Computed properties of Mo3Ru3Ge2Si (P-6)

Mo3Ru3Ge2Si was built from Ti3Co3Ge2Si (P-6; itself made from TiCoGe by substitution) by replacing Ti by Mo, then replacing Co by Ru.

Method
PBEsol: plane-wave DFT (GPAW), gave the structure
PET-OMat-S: machine-learned potential, relaxed for itself

Computing times, on virtual CPUs of a shared server
Method | k-points | One run
PBEsol (GPAW) | 6×6×9 | 2.3 min on 4 CPUs
LAK (VASP) | 6×6×9 | not given
PET-OMat-S | n/a | under 1 s on 1 CPU
One run is the wall time to compute the 9-atom cell from scratch, at fixed geometry with those k-points, plus any analysis of its bands, orbitals and charges, which differs between methods.

The density of states is a broadened average over interpolated bands, and can be 20% or more from the value at the Fermi level itself.

Structure
The crystal is hexagonal (P-6). Its primitive cell in POSCAR format:
Mo3Ru3Ge2Si
1.0
3.098 0 5.3659
-6.196 0 0
0 -3.8835 0
Si Mo Ru Ge
1 3 3 2
Direct
0.6667 0.3333 0
0.5776 0.009 0.5
0.4314 0.4224 0.5
0.991 0.5686 0.5
0.2547 0.0065 0
0.7517 0.7453 0
0.9935 0.2483 0
0.3333 0.6667 0
0 0 0.5

Stability
At 0 K, PET-OMat-S finds it unstable, with imaginary vibration in a supercell of 72 atoms (down to 44i cm⁻¹).

Properties
Formation energy (eV/atom): PBEsol gives −0.164, PET-OMat-S gives −0.129
Volume per atom (Å³): PBEsol gives 14.35, PET-OMat-S gives 14.74
Bulk modulus (GPa): PET-OMat-S gives 225
Density of states at E_F (states/eV per atom): PBEsol gives 1.04

It has no band gap in PBEsol, and the states at the Fermi level are mainly Mo d and Ru d.